Relaxed structures: Pt2Ni

In Pt2Ni, the spins of the Ni atoms were started parallel, alternating in sign from one plane of Ni to the next, or absent. Indices refer to the conventional cell of the ordered crystal (Immm). On the cubic axes of the simpler crystal in which Ni and Pt aren't told apart, (001) is of the type {110} and (110) is of the type {111}. The atoms, the lattice and the sizes of the moments relaxed in each state.

Pt2Ni (Immm), spins ferromagnetic, relaxed in r2SCAN (VASP):
{"group": "Immm", "cell": {"a": 2.732, "b": 3.718, "c": 8.27}, "sites": [["Ni", "2a", 0, 0, 0], ["Pt", "4i", 0, 0, 0.3397]]}

Pt2Ni (Immm), spins ferromagnetic, relaxed in PBEsol (VASP):
{"group": "Immm", "cell": {"a": 2.698, "b": 3.721, "c": 8.159}, "sites": [["Ni", "2a", 0, 0, 0], ["Pt", "4i", 0, 0, 0.3383]]}

Pt2Ni (Immm), spins alternating (001) planes, relaxed in r2SCAN (VASP):
{"group": "Immm", "cell": {"a": 2.72, "b": 3.677, "c": 8.391}, "sites": [["Ni", "2a", 0, 0, 0], ["Pt", "4i", 0, 0, 0.3407]]}

Pt2Ni (Immm), spins alternating (001) planes, relaxed in PBEsol (VASP):
{"group": "Immm", "cell": {"a": 2.699, "b": 3.687, "c": 8.202}, "sites": [["Ni", "2a", 0, 0, 0], ["Pt", "4i", 0, 0, 0.3387]]}

Pt2Ni (started in Immm), spins alternating (110) planes, relaxed in r2SCAN (VASP):
{"group": "C2/m", "cell": {"a": 4.59, "b": 8.329, "c": 2.719, "beta": 126.22}, "sites": [["Ni", "2a", 0, 0, 0], ["Pt", "4g", 0, 0.3403, 0]]}

Pt2Ni (Immm), spins alternating (110) planes, relaxed in PBEsol (VASP):
{"group": "Immm", "cell": {"a": 2.703, "b": 3.677, "c": 8.201}, "sites": [["Ni", "2a", 0, 0, 0], ["Pt", "4i", 0, 0, 0.3387]]}

Pt2Ni (Immm), no spin, relaxed in r2SCAN (VASP):
{"group": "Immm", "cell": {"a": 2.716, "b": 3.656, "c": 8.366}, "sites": [["Ni", "2a", 0, 0, 0], ["Pt", "4i", 0, 0, 0.3399]]}

Pt2Ni (Immm), no spin, relaxed in PBEsol (VASP):
{"group": "Immm", "cell": {"a": 2.7, "b": 3.686, "c": 8.193}, "sites": [["Ni", "2a", 0, 0, 0], ["Pt", "4i", 0, 0, 0.3385]]}
